Relaxed structures: ScAlN2

In ScAlN2, every Al atom was replaced by B, Ga or In. Each began in the structure of ScAlN2, and the atoms and the lattice relaxed within its symmetry.

ScGaN2 (P3m1), held on the lattice of ScAlN2, relaxed in PBE (VASP):
{"group": "P3m1", "cell": {"a": 3.34, "c": 5.21}, "sites": [["Ga", "1a", 0, 0, 0.5001], ["N", "1a", 0, 0, 0.8724], ["N", "1c", "2/3", "1/3", 0.3973], ["Sc", "1c", "2/3", "1/3", 0.9902]]}
